Crystal record: Bi2TaVO8 (P2/c)

This crystal was built from BiVO4 (I41/amd) by making a 2 + 2 superlattice of V and Ta (110) planes.

VASP relaxed the cell in HSE06, with PBE PAW potentials (O, V_sv, Ta_pv, Bi_d), a 520 eV cutoff, Gaussian smearing of 0.02 eV, 25% exact exchange screened at 0.2 1/Å, and energies, forces and stresses corrected to twice the k-points along each axis by r2SCAN's change. A copy was also relaxed with r2SCAN (VASP) and the machine-learned potential SevenNet-0.

Computing times, on virtual CPUs of a shared Intel Xeon server
Method | k-points | One run
HSE06 (VASP) | 3×3×2 | 62 min on 16 CPUs
r2SCAN (VASP) | 4×4×2 | 4 min on 12 CPUs
r2SCAN+rVV10 (VASP) | 4×4×2 | 6.9 min on 4 CPUs
DD-RSH-CAM (VASP) | 2×2×1 | 5.5 min on 16 CPUs
SevenNet-0 | n/a | 2.6 s on 1 CPU
One run is the wall time to compute the 24-atom cell from scratch, at fixed geometry with those k-points, plus any analysis of its bands, orbitals and charges, which differs between methods. One run of DD-RSH-CAM (VASP) leaves out the run for its permittivity. Semilocal runs correct the energies, forces and stresses of HSE06 (VASP) for a coarse k-mesh, and a single run's time leaves them out.

Spin-orbit coupling is left out of the properties listed below, though the crystal holds Bi. The HSE06 k-mesh is coarse, which can put its gap about 0.05 eV off.

Property | HSE06 | r2SCAN | SevenNet-0
Band gap (eV) | 3.90 | 2.89 | n/a
Formation energy (eV/atom) | −2.073 | −2.209 | n/a
Volume per atom (Å³) | 14.99 | 15.05 | 15.47
Bulk modulus (GPa) | n/a | n/a | 122
Harmonic-mean hole mass (m_e) | n/a | 0.79 | n/a

In HSE06 the gap is nearly direct in this ordered cell; the valence edge is mainly O p and Bi s. The hybrid DD-RSH-CAM in the program VASP disagrees on the band gap, giving 4.94 eV.

At 0 K, SevenNet-0 finds no imaginary vibration at the zone centre.

Monoclinic, P2/c (No. 13), with a = 6.168 Å, b = 10.417 Å, c = 6.189 Å, β = 115.2°
O 4g (0.066, 0.7137, 0.498), 4g (0.588, 0.2227, 0.030), 4g (0.229, 0.0311, 0.670), 4g (0.259, 0.5350, 0.333)
Ta 2f (1/2, 0.1300, 3/4)
V 2e (0, 0.6232, 1/4)
Bi 2e (0, 0.1282, 1/4), 2f (1/2, 0.3819, 1/4)